Crystal record: As4Se4Br3Cl (Cm)

As4Se4Br3Cl was built from SbSeCl (P63mc) by replacing 75% of the Cl by Br in an ordered pattern, then replacing Sb by As.

How was it computed?
r2SCAN+D3(BJ): meta-GGA DFT (our DFT code), gave the structure
HSE06+D3(BJ): hybrid DFT (VASP), at the r2SCAN+D3(BJ) geometry
rVV10: plane-wave DFT (our DFT code), relaxed for itself

Computing times, on virtual CPUs of a shared AMD EPYC server
Method | k-points | One run
r2SCAN+D3(BJ) (our DFT code) | 6×4×6 | 2.8 min on 1 CPU
rVV10 (our DFT code) | 6×4×6 | 1.7 min on 1 CPU
r2SCAN+rVV10 (VASP) | 6×4×6 | not given
TASK (VASP) | 6×4×6 | not given
HISS (our DFT code) | 3×2×3 | 52 s on 2 CPUs
HSE06+D3(BJ) (VASP) | 3×2×3 | not given
One run is the wall time to compute the 12-atom cell from scratch, at fixed geometry with those k-points, plus any analysis of its bands, orbitals and charges, which differs between methods.

The formation energy's elemental references include the Br2 molecule.

Where are the atoms?
The crystal is monoclinic (Cm). Its primitive cell in POSCAR format:
As4Se4Br3Cl
1.0
-3.7467 0 0
0 6.4829 0.0005
1.8734 -3.2428 -12.526
Br Cl Se As
3 1 4 4
Direct
0.9287 0.9261 0.8574
0.6811 0.6824 0.3622
0.1806 0.1807 0.3612
0.4353 0.4363 0.8705
0.8114 0.147 0.6227
0.3108 0.6436 0.6216
0.059 0.7246 0.118
0.5584 0.2247 0.1169
0.0017 0.3352 0.0034
0.5014 0.8325 0.0029
0.2545 0.9224 0.5089
0.7536 0.4211 0.5072

What does the calculation predict?
Property | r2SCAN+D3(BJ) | HSE06+D3(BJ) | rVV10
Band gap (eV) | 1.22 | 1.57 | 0.92
Formation energy (eV/atom) | −0.387 | n/a | −0.436
Volume per atom (Å³) | 25.35 | n/a | 26.17
Bulk modulus (GPa) | n/a | n/a | 31
Harmonic-mean electron mass (m_e) | 0.388 | n/a | 0.418
Harmonic-mean hole mass (m_e) | 0.81 | n/a | 0.71

In r2SCAN+D3(BJ) the gap is indirect; the conduction edge is mainly As p.

What is known of its stability?
At 0 K, r2SCAN+D3(BJ) finds no imaginary vibration at the zone centre.